Tetragonal Y2CrSn8 from first principles

The starting structure is that of Tb2FeGa8 (P4/mmm), with Fe replaced by Cr, Tb replaced by Y, and Ga replaced by Sn.

Method
VASP relaxed the atoms and the lattice in PBE, with PBE PAW potentials (Cr_pv, Y_sv, Sn_d), a 520 eV cutoff, Gaussian smearing of 0.1 eV and 6×6×1 k-points along the computed cell's own vectors. The spins are collinear and spin–orbit coupling is left out, so no moment has an orbital part. An atom's moment is the part within a sphere round it, so the atoms' moments needn't add up to the cell's. In a test, such moments on V to Ni lay typically 0.2 to 0.4 μB from measured ordered moments. In a test, a search of spin orders like the one below ended with antiparallel spins for three in four known antiferromagnets, and with parallel ones for seven in eight ferromagnets.

Computing times, on virtual CPUs of a shared Intel Xeon server
Method | k-points | Work | Runs | Total CPU time
PBE (VASP) | 6×6×1 | 1 cell of 22 atoms, relaxed | 13 | 17 h
A total includes any relaxation, mostly from another method's geometry, and further runs for band edges, spin states, other properties or references, whose cells and meshes can differ.

The PBE formation energy is against the pure elements, each relaxed by the same method, and has no fitted corrections. In a test on known compounds, such values lay typically 0.05 eV per atom from measured enthalpies, and over 0.18 in one case of ten. It doesn't show whether the crystal is stable against other compounds.

Results
Property | Method and value
Net spin moment of the 22-atom cell | PBE gives 0.00 μB
Formation energy | PBE gives −0.247 eV/atom
Volume | PBE gives 25.43 Å³ per atom

In PBE the state given has antiparallel spins that cancel, and no gap or one of under 0.1 eV. Its spins started with sizes of 3 μB on Cr. The cell was doubled to hold this order. The crystal was first relaxed from a start with parallel spins, and two other patterns of signs were then tried at that geometry. The lower lay 5 meV per atom of Cr below the first state, so it was relaxed in its turn and is the one given. The first had parallel spins, with a net moment of 5.21 μB for this cell. So small a difference leaves the true order open. The relaxation kept the symmetry of the atoms and their starting spins. Any distortions of under 0.02 Å were then averaged out.

Structure
The crystal is tetragonal (P4/mmm). Its 22-atom cell in fractional coordinates:
a, b, c = 4.714, 4.714, 25.179 Å; α, β, γ = 90°, 90°, 90°
Cr 0 0 0
Cr 0 0 0.5
Y 0 0 0.3446
Y 0 0 0.1554
Y 0 0 0.8446
Y 0 0 0.6554
Sn 0.5 0 0.4376
Sn 0 0.5 0.4376
Sn 0.5 0 0.0624
Sn 0 0.5 0.0624
Sn 0.5 0 0.25
Sn 0 0.5 0.25
Sn 0.5 0.5 0.3437
Sn 0.5 0.5 0.1563
Sn 0.5 0 0.9376
Sn 0 0.5 0.9376
Sn 0.5 0 0.5624
Sn 0 0.5 0.5624
Sn 0.5 0 0.75
Sn 0 0.5 0.75
Sn 0.5 0.5 0.8437
Sn 0.5 0.5 0.6563

Spin moments in μB, in the same order of atoms:
PBE: 2.81 −2.81 0.07 −0.07 −0.07 0.07 0.06 0.06 −0.06 −0.06 0.00 0.00 0.00 0.00 −0.06 −0.06 0.06 0.06 0.00 0.00 0.00 0.00